Relaxed structures: CuAlAsBr

The amount of Pb in strained CuAlAsBr was varied, by putting it in place of one Al atom in cells of 32 and 16 atoms. In each cell the atoms and the lattice normal to the strained plane relaxed.

CuAlAsBr (I212121), under -1.6% of biaxial strain in the (001) plane (on the ordered crystal's own axes), relaxed in PBE (GPAW):
{"group": "I2_12_12_1", "cell": {"a": 5.813, "b": 6.01, "c": 11.592}, "sites": [["Al", "4c", 0, 0.25, 0.8581], ["As", "4a", 0.2363, 0, 0.75], ["Br", "4b", 0.25, 0.4613, 0], ["Cu", "4c", 0, 0.25, 0.3204]]}

Pb substituting for Al in CuAlAsBr (I212121), under -1.6% of biaxial strain in the (001) plane (on the ordered crystal's own axes), 12.5% Pb, spin-polarized, relaxed in PBE (GPAW):
32
Lattice="-5.8133 6.0101 0 -5.8133 -6.0101 0 5.8133 0 12.4758" pbc="T T T"
Al -5.813 -1.503 1.389
Pb -5.813 4.508 1.805
Cu -2.907 1.503 2.7
As -7.096 -2.87 2.965
As -4.53 -0.135 2.965
Cu -2.907 -4.508 3.231
Cu -3.195 -1.955 3.555
Cu -8.432 -1.05 3.555
As -1.141 -3.016 3.929
As 1.141 0.011 3.929
Al -5.059 -3.593 4.14
Al -6.568 0.588 4.14
Br -4.451 -3.039 6.523
Br -7.175 0.034 6.523
Br -1.558 0.192 6.503
Br -4.255 2.813 6.503
Cu 0 -1.503 7.908
Al -2.907 -4.508 7.992
Al -2.907 1.503 7.976
Cu -5.813 -1.503 8.913
As -1.341 -3.022 9.161
As 1.341 0.017 9.161
As -4.2 0.071 9.487
As -1.613 2.934 9.487
Cu -0.434 -4.975 10.152
Cu 0.434 1.97 10.152
Al -2.843 -1.646 10.523
Al 2.843 -1.359 10.523
Br 4.025 0.068 12.095
Br 1.788 2.937 12.095
Br 1.461 -2.698 12.291
Br -1.461 -0.308 12.291
